Crystal record: Mg3Cu4Al (I4/mmm)

This crystal was built from Mg3Pd4Al (I4/mmm) by replacing Pd by Cu.

Method
The geometry is from r2SCAN (our DFT code, 500 eV cutoff) under symmetry constraints. Values from the hybrid HSE06 (our DFT code), PBEsol (our DFT code) and the machine-learned potential PET-MAD-S 1.6 follow a separate relaxation.

Computing times, on virtual CPUs of a shared AMD EPYC server
Method | k-points | One run
r2SCAN (our DFT code) | 8×8×8 | 51 s on 1 CPU
r2SCAN (VASP) | 8×8×8 | not given
PBEsol (our DFT code) | 8×8×8 | 33 s on 1 CPU
r2SCAN+SOC (our DFT code) | 8×8×8 | 45 s on 2 CPUs
HSE06 (our DFT code) | 7×7×7 | 38 s on 6 CPUs
PET-MAD-S 1.6 | n/a | under 1 s on 1 CPU
One run is the wall time to compute the 8-atom cell from scratch, at fixed geometry with those k-points, plus any analysis of its bands, orbitals and charges, which differs between methods.

HSE06 tends to make a metal's bands too wide and its moments too large, so a GGA is often nearer to measurement. The density of states is a broadened average over interpolated bands, and can be 20% or more from the value at the Fermi level itself.

Structure
Tetragonal, I4/mmm (No. 139), with a = 4.347 Å, c = 12.271 Å
Mg 2a (0, 0, 0), 4e (0, 0, 0.2528)
Al 2b (0, 0, 1/2)
Cu 8g (0, 1/2, 0.1163)

Properties
Formation energy (eV/atom): r2SCAN gives −0.132, HSE06 gives −0.158, PBEsol gives −0.124, PET-MAD-S 1.6 gives −0.139
Volume per atom (Å³): r2SCAN gives 14.49, HSE06 gives 14.95, PBEsol gives 14.39, PET-MAD-S 1.6 gives 14.46
Bulk modulus (GPa): PBEsol gives 87, PET-MAD-S 1.6 gives 85
Density of states at E_F (states/eV per atom): r2SCAN gives 0.23, HSE06 gives 0.20, PBEsol gives 0.24
Highest phonon at Γ (cm⁻¹): PBEsol gives 314, PET-MAD-S 1.6 gives 318

It has no band gap in r2SCAN. It has none in HSE06 either. The force field EAM has no result, as it relaxes the parent to another structure.

Stability
At 0 K, PBEsol finds no imaginary vibration at the zone centre.